Computed properties of HgGeSe2 (P-6m2)

This crystal was built from CdSnS2 (P-6m2; itself made from InSe by substitution) by replacing S by Se, then replacing Sn by Ge, then replacing Cd by Hg.

How was it computed?
We optimised the atoms and lattice with plane-wave rVV10 in our DFT code, keeping the symmetry.

Computing times, on virtual CPUs of a shared Intel Xeon (Granite Rapids) server
Method | k-points | One run
rVV10 (our DFT code) | 9×9×2 | 2.4 min on 1 CPU
r2SCAN+rVV10 (VASP) | 9×9×2 | not given
One run is the wall time to compute the 8-atom cell from scratch, at fixed geometry with those k-points, plus any analysis of its bands, orbitals and charges, which differs between methods.

A machine-learned potential finds that this structure, once disturbed, distorts and gains at least 140 meV per atom. The density of states is a broadened average over interpolated bands, and can be 20% or more from the value at the Fermi level itself. The geometry comes from the rVV10 functional, which tends to make lattice constants too large, by up to about 3%.

What does the calculation predict?
Method | Formation energy (eV/atom) | Volume per atom (Å³) | Density of states at E_F (states/eV per atom)
rVV10 | 0.030 | 32.45 | 0.33

It has no band gap in rVV10.

What is known of its stability?
In rVV10 it is unstable against its elements.

Where are the atoms?
Hexagonal, P-6m2 (No. 187), with a = 4.227 Å, c = 16.773 Å
Se 2i (2/3, 1/3, 0.3926), 2g (0, 0, 0.1607)
Hg 2g (0, 0, 0.3363)
Ge 2i (2/3, 1/3, 0.0915)